Relaxed structures: Pb3SnSSe3

One point defect at a time was put into Pb3SnSSe3: Pb vacancy (site 2 of 3); Se-on-Pb antisite (site 2 of 3). The perfect cell has 32 atoms. Its lattice was held, and the atoms relaxed.

Pb3SnSSe3 (R3m), relaxed in r2SCAN (VASP):
{"group": "R3m", "cell": {"a": 4.304, "c": 42.236}, "sites": [["Pb", "3a", 0, 0, 0.2518], ["Pb", "3a", 0, 0, 0.4992], ["Pb", "3a", 0, 0, 0.9982], ["S", "3a", 0, 0, 0.6261], ["Se", "3a", 0, 0, 0.1236], ["Se", "3a", 0, 0, 0.3759], ["Se", "3a", 0, 0, 0.8764], ["Sn", "3a", 0, 0, 0.7488]]}

A neutral Pb vacancy (site 2 of 3) in Pb3SnSSe3 (R3m), 32-atom cell, relaxed in r2SCAN (VASP):
{"group": "R3m", "cell": {"a": 8.608, "c": 42.236}, "sites": [["Pb", "3a", 0, 0, 0.0033], ["Pb", "3a", 0, 0, 0.4957], ["Pb", "9b", 0.0018, 0.5009, 0.7473], ["Pb", "9b", 0.0047, 0.5024, 0.4987], ["Pb", "9b", 0.1692, 0.3384, 0.3361], ["S", "3a", 0, 0, 0.3753], ["S", "9b", 0.1776, 0.3553, 0.7057], ["Se", "3a", 0, 0, 0.1243], ["Se", "3a", 0, 0, 0.6256], ["Se", "3a", 0, 0, 0.8773], ["Se", "9b", 0.0078, 0.5039, 0.1256], ["Se", "9b", 0.0266, 0.5133, 0.8808], ["Se", "9b", 0.1818, 0.3635, 0.955], ["Sn", "3a", 0, 0, 0.251], ["Sn", "9b", 0, 0.5, 0.2507]]}

A neutral Pb vacancy (site 2 of 3) in Pb3SnSSe3 (R3m), 32-atom cell, relaxed in PBEsol (VASP):
{"group": "R3m", "cell": {"a": 8.501, "c": 41.659}, "sites": [["Pb", "3a", 0, 0, 0.5033], ["Pb", "3a", 0, 0, 0.9976], ["Pb", "9b", 0.0043, 0.5021, 0.997], ["Pb", "9b", 0.1676, 0.3351, 0.5858], ["Pb", "9b", 0.1689, 0.3379, 0.8343], ["S", "3a", 0, 0, 0.6248], ["S", "9b", 0.019, 0.5095, 0.6274], ["Se", "3a", 0, 0, 0.123], ["Se", "3a", 0, 0, 0.3746], ["Se", "3a", 0, 0, 0.876], ["Se", "9b", 0.0214, 0.5107, 0.3775], ["Se", "9b", 0.1694, 0.3388, 0.2082], ["Se", "9b", 0.1754, 0.3508, 0.4538], ["Sn", "3a", 0, 0, 0.7492], ["Sn", "9b", 0.1671, 0.3341, 0.0825]]}

A neutral Se-on-Pb antisite (site 2 of 3) in Pb3SnSSe3 (R3m), 32-atom cell, relaxed in r2SCAN (VASP):
{"group": "R3m", "cell": {"a": 8.608, "c": 42.236}, "sites": [["Pb", "3a", 0, 0, 0.0018], ["Pb", "3a", 0, 0, 0.5031], ["Pb", "9b", 0.0066, 0.5033, 0.7453], ["Pb", "9b", 0.1684, 0.3368, 0.8352], ["Pb", "9b", 0.1709, 0.3418, 0.3367], ["S", "3a", 0, 0, 0.372], ["S", "9b", 0.1709, 0.3418, 0.7043], ["Se", "3a", 0, 0, 0.1224], ["Se", "3a", 0, 0, 0.6234], ["Se", "3a", 0, 0, 0.7793], ["Se", "3a", 0, 0, 0.8765], ["Se", "9b", 0.0114, 0.5057, 0.1203], ["Se", "9b", 0.1672, 0.3344, 0.2072], ["Se", "9b", 0.1693, 0.3386, 0.955], ["Sn", "3a", 0, 0, 0.2526], ["Sn", "9b", 0.1692, 0.3385, 0.5857]]}

A neutral Se-on-Pb antisite (site 2 of 3) in Pb3SnSSe3 (R3m), 32-atom cell, relaxed in PBEsol (VASP):
{"group": "R3m", "cell": {"a": 8.501, "c": 41.659}, "sites": [["Pb", "3a", 0, 0, 0.4969], ["Pb", "3a", 0, 0, 0.9983], ["Pb", "9b", 0.0027, 0.5013, 0.4989], ["Pb", "9b", 0.0077, 0.5038, 0.9973], ["Pb", "9b", 0.1698, 0.3396, 0.5886], ["S", "3a", 0, 0, 0.628], ["S", "9b", 0.0058, 0.5029, 0.6285], ["Se", "3a", 0, 0, 0.1238], ["Se", "3a", 0, 0, 0.2207], ["Se", "3a", 0, 0, 0.3768], ["Se", "3a", 0, 0, 0.8777], ["Se", "9b", 0, 0.5, 0.1254], ["Se", "9b", 0.0045, 0.5023, 0.3777], ["Se", "9b", 0.1736, 0.3473, 0.2124], ["Sn", "3a", 0, 0, 0.7478], ["Sn", "9b", 0.0048, 0.5024, 0.748]]}
